Relaxed structures: Co4Ni5

In Co4Ni5, every Ni atom was replaced by Si, Cu, Ru or Pd. Each began in the structure of Co4Ni5, and the atoms and the lattice relaxed within its symmetry.

Co4Si5 (I4/mmm), held on the lattice of Co4Ni5, relaxed in PBEsol (VASP):
{"group": "I4/mmm", "cell": {"a": 7.353, "c": 3.451}, "sites": [["Co", "8i", 0, 0.3095, 0], ["Si", "2a", 0, 0, 0], ["Si", "8h", 0.1723, 0.1723, 0.5]]}
